Relaxed structures: GaBNSb

Films of GaBNSb with (11-20) faces were cut to different thicknesses. Each has the bulk's composition, and bare surfaces. Indices refer to the conventional cell of the ordered crystal (R3m). The in-plane lattice was held at the bulk's, and all atoms relaxed.

The (11-20) surface of GaBNSb (R3m), 3.5 Å film, relaxed in PBEsol (VASP):
8
Lattice="6.115 0.0025 0 -1.9655 5.6702 0 0 0 14.7473" pbc="T T F"
Sb 1.019 3.829 6.052
N 4.706 0.666 6.991
B 3.439 0.112 7.21
Ga 5.196 2.487 7.195
B 2.456 2.948 7.538
Ga 4.213 5.322 7.553
N 3.723 3.501 7.756
Sb 2.002 0.994 8.696

The (11-20) surface of GaBNSb (R3m), 5.2 Å film, relaxed in PBEsol (VASP):
12
Lattice="6.115 0.0025 0 -1.9655 5.6702 0 0 0 16.4947" pbc="T T F"
Sb 1.357 3.532 6.132
B 3.534 0.055 6.727
N 4.747 0.728 6.734
Ga 4.963 2.664 6.777
Sb 2.021 0.821 8.247
B 2.336 3.079 8.247
N 3.784 3.541 8.247
Ga 3.768 5.555 8.247
Ga 4.963 2.664 9.718
B 3.534 0.055 9.768
N 4.747 0.728 9.761
Sb 1.357 3.532 10.362

The (11-20) surface of GaBNSb (R3m), 7.0 Å film, relaxed in PBEsol (VASP):
16
Lattice="6.115 0.0025 0 -1.9655 5.6702 0 0 0 18.242" pbc="T T F"
Sb 1.358 3.567 6.047
B 3.541 0.031 6.802
N 4.767 0.721 6.872
Ga 5.086 2.644 6.964
B 2.352 3.052 8.128
Sb 2.067 0.811 8.277
N 3.8 3.506 8.253
Ga 3.782 5.527 8.302
Ga 4.765 2.692 9.94
N 4.783 0.671 9.989
Sb 1.084 3.646 9.965
B 3.335 0.217 10.114
Ga 4.103 5.48 11.278
B 2.558 2.867 11.44
N 3.784 3.556 11.37
Sb 2.341 0.732 12.195
